Relaxed structures: Nb8As3P5

The amount of Sb in Nb8As3P5 was varied, by putting it in place of one P atom (site 3 of 5) in cells of 32 and 16 atoms. In each cell the atoms and the lattice relaxed.

Nb8As3P5 (Pmm2), relaxed in vdW-DF3-opt2 (Quantum ESPRESSO):
{"group": "Pmm2", "cell": {"a": 3.378, "b": 3.389, "c": 23.051}, "sites": [["As", "1a", 0, 0, 0.4617], ["As", "1b", 0, 0.5, 0.0797], ["As", "1d", 0.5, 0.5, 0.2097], ["Nb", "1a", 0, 0, 0.2541], ["Nb", "1a", 0, 0, 0.7494], ["Nb", "1b", 0, 0.5, 0.3751], ["Nb", "1b", 0, 0.5, 0.8714], ["Nb", "1c", 0.5, 0, 0.1236], ["Nb", "1c", 0.5, 0, 0.6274], ["Nb", "1d", 0.5, 0.5, 0.5059], ["Nb", "1d", 0.5, 0.5, 0.9929], ["P", "1a", 0, 0, 0.9537], ["P", "1b", 0, 0.5, 0.5877], ["P", "1c", 0.5, 0, 0.3359], ["P", "1c", 0.5, 0, 0.8317], ["P", "1d", 0.5, 0.5, 0.7097]]}

Nb8As3P5 (Pmm2), relaxed in r2SCAN+D3(BJ)-ATM (our DFT code):
{"group": "Pmm2", "cell": {"a": 3.366, "b": 3.377, "c": 23.092}, "sites": [["As", "1a", 0, 0, 0.4614], ["As", "1b", 0, 0.5, 0.08], ["As", "1d", 0.5, 0.5, 0.2096], ["Nb", "1a", 0, 0, 0.2539], ["Nb", "1a", 0, 0, 0.7495], ["Nb", "1b", 0, 0.5, 0.3752], ["Nb", "1b", 0, 0.5, 0.8718], ["Nb", "1c", 0.5, 0, 0.1237], ["Nb", "1c", 0.5, 0, 0.6274], ["Nb", "1d", 0.5, 0.5, 0.5056], ["Nb", "1d", 0.5, 0.5, 0.9935], ["P", "1a", 0, 0, 0.9539], ["P", "1b", 0, 0.5, 0.5873], ["P", "1c", 0.5, 0, 0.3356], ["P", "1c", 0.5, 0, 0.8317], ["P", "1d", 0.5, 0.5, 0.7095]]}

Sb substituting for P (site 3 of 5) in Nb8As3P5 (Pmm2), 10% Sb, relaxed in r2SCAN (our DFT code):
32
Lattice="-3.3931 3.4228 0 -3.3931 -3.4228 0 3.3931 0 23.2999" pbc="T T T"
As -3.393 -1.711 1.906
As -3.393 1.711 1.906
Nb -5.09 0 2.903
Nb -1.697 0 2.903
As -1.697 -1.711 4.885
As -1.697 1.711 4.885
Nb -3.393 0 5.896
Nb 0 0 5.896
P -5.09 -0.001 7.784
P -1.697 0.001 7.784
Nb -3.392 -1.711 8.688
Nb -3.394 1.711 8.688
As -3.393 0 10.678
As 0 0 10.678
Nb -1.697 -1.711 11.684
Nb -1.697 1.711 11.689
P -0.038 -1.711 13.577
P 0.038 1.711 13.577
Nb 1.697 -0.106 14.477
Nb -1.697 0.106 14.477
Sb -1.697 -1.711 16.46
P -1.697 1.711 16.574
Nb -3.393 0 17.607
Nb 0 0 17.607
P -1.697 0 19.482
P 1.697 0 19.482
Nb 0.001 -1.711 20.405
Nb -0.001 1.711 20.405
P -3.393 0 22.3
P 0 0 22.3
Nb -1.697 -1.711 23.205
Nb -1.697 1.711 23.205

Sb substituting for P (site 3 of 5) in Nb8As3P5 (Pmm2), 10% Sb, relaxed in PBEsol (our DFT code):
32
Lattice="-3.3699 3.4039 0 -3.3699 -3.4039 0 3.3699 0 22.9881" pbc="T T T"
As -3.37 -1.702 1.883
As -3.37 1.702 1.883
Nb -5.055 0 2.862
Nb -1.685 0 2.862
As -1.685 -1.702 4.823
As -1.685 1.702 4.823
Nb -3.37 0 5.814
Nb 0 0 5.814
P -5.055 -0.001 7.686
P -1.685 0.001 7.686
Nb -3.369 -1.702 8.568
Nb -3.371 1.702 8.568
As -3.37 0 10.538
As 0 0 10.538
Nb -1.685 -1.702 11.523
Nb -1.685 1.702 11.53
P -0.044 -1.702 13.401
P 0.044 1.702 13.401
Nb 1.685 -0.109 14.282
Nb -1.685 0.109 14.282
Sb -1.685 -1.702 16.239
P -1.685 1.702 16.355
Nb -3.37 0 17.366
Nb 0 0 17.366
P -1.685 -0.001 19.227
P 1.685 0.001 19.227
Nb 0.001 -1.702 20.128
Nb -0.001 1.702 20.128
P -3.37 0 22.004
P 0 0 22.004
Nb -1.685 -1.702 22.89
Nb -1.685 1.702 22.89

Sb substituting for P (site 3 of 5) in Nb8As3P5 (Pmm2), 10% Sb, relaxed in HSE06 (our DFT code):
32
Lattice="-3.3739 3.4058 0 -3.3739 -3.4058 0 3.3739 0 23.0738" pbc="T T T"
As -3.374 -1.703 1.889
As -3.374 1.703 1.889
Nb -5.061 0 2.873
Nb -1.687 0 2.873
As -1.687 -1.703 4.839
As -1.687 1.703 4.839
Nb -3.374 0 5.837
Nb 0 0 5.837
P -5.061 -0.001 7.711
P -1.687 0.001 7.711
Nb -3.373 -1.703 8.604
Nb -3.375 1.703 8.604
As -3.374 0 10.577
As 0 0 10.577
Nb -1.687 -1.703 11.568
Nb -1.687 1.703 11.575
P -0.039 -1.703 13.449
P 0.039 1.703 13.449
Nb 1.687 -0.103 14.34
Nb -1.687 0.103 14.34
Sb -1.687 -1.703 16.305
P -1.687 1.703 16.415
Nb -3.374 0 17.431
Nb 0 0 17.431
P -1.687 0 19.294
P 1.687 0 19.294
Nb 0.001 -1.703 20.204
Nb -0.001 1.703 20.204
P -3.374 0 22.082
P 0 0 22.082
Nb -1.687 -1.703 22.977
Nb -1.687 1.703 22.978

Sb substituting for P (site 3 of 5) in Nb8As3P5 (Pmm2), 20% Sb, relaxed in r2SCAN (our DFT code):
16
Lattice="3.4075 0 0 0 3.4352 0 0 0 23.5619" pbc="T T T"
As 0 1.718 1.969
Nb 1.704 0 2.961
As 1.704 1.718 4.94
Nb 0 0 5.946
P 1.704 0 7.831
Nb 0 1.718 8.729
As 0 0 10.718
Nb 1.704 1.718 11.724
P 0 1.718 13.616
Nb 1.704 0 14.484
Sb 1.704 1.718 16.681
Nb 0 0 17.965
P 1.704 0 19.811
Nb 0 1.718 20.734
P 0 0 22.629
Nb 1.704 1.718 23.531

Sb substituting for P (site 3 of 5) in Nb8As3P5 (Pmm2), 20% Sb, relaxed in PBEsol (our DFT code):
16
Lattice="3.3845 0 0 0 3.4162 0 0 0 23.2439" pbc="T T T"
As 0 1.708 1.946
Nb 1.692 0 2.92
As 1.692 1.708 4.878
Nb 0 0 5.863
P 1.692 0 7.732
Nb 0 1.708 8.608
As 0 0 10.576
Nb 1.692 1.708 11.563
P 0 1.708 13.434
Nb 1.692 0 14.282
Sb 1.692 1.708 16.453
Nb 0 0 17.717
P 1.692 0 19.551
Nb 0 1.708 20.452
P 0 0 22.328
Nb 1.692 1.708 23.211

Sb substituting for P (site 3 of 5) in Nb8As3P5 (Pmm2), 20% Sb, relaxed in vdW-DF3-opt2 (Quantum ESPRESSO):
16
Lattice="3.4085 0 0 0 3.4381 0 0 0 23.4226" pbc="T T T"
As 0 1.719 1.956
Nb 1.704 0 2.941
As 1.704 1.719 4.915
Nb 0 0 5.913
P 1.704 0 7.792
Nb 0 1.719 8.675
As 0 0 10.66
Nb 1.704 1.719 11.659
P 0 1.719 13.541
Nb 1.704 0 14.396
Sb 1.704 1.719 16.582
Nb 0 0 17.854
P 1.704 0 19.697
Nb 0 1.719 20.605
P 0 0 22.494
Nb 1.704 1.719 23.382

Sb substituting for P (site 3 of 5) in Nb8As3P5 (Pmm2), 20% Sb, relaxed in r2SCAN+D3(BJ)-ATM (our DFT code):
16
Lattice="3.3972 0 0 0 3.4257 0 0 0 23.4518" pbc="T T T"
As 0 1.713 1.96
Nb 1.699 0 2.946
As 1.699 1.713 4.917
Nb 0 0 5.917
P 1.699 0 7.796
Nb 0 1.713 8.689
As 0 0 10.669
Nb 1.699 1.713 11.669
P 0 1.713 13.554
Nb 1.699 0 14.417
Sb 1.699 1.713 16.602
Nb 0 0 17.879
P 1.699 0 19.72
Nb 0 1.713 20.637
P 0 0 22.524
Nb 1.699 1.713 23.421

Sb substituting for P (site 3 of 5) in Nb8As3P5 (Pmm2), 20% Sb, relaxed in HSE06 (our DFT code):
16
Lattice="3.3886 0 0 0 3.4191 0 0 0 23.3266" pbc="T T T"
As 0 1.71 1.949
Nb 1.694 0 2.928
As 1.694 1.71 4.892
Nb 0 0 5.885
P 1.694 0 7.755
Nb 0 1.71 8.643
As 0 0 10.615
Nb 1.694 1.71 11.607
P 0 1.71 13.484
Nb 1.694 0 14.346
Sb 1.694 1.71 16.52
Nb 0 0 17.777
P 1.694 0 19.612
Nb 0 1.71 20.523
P 0 0 22.4
Nb 1.694 1.71 23.293
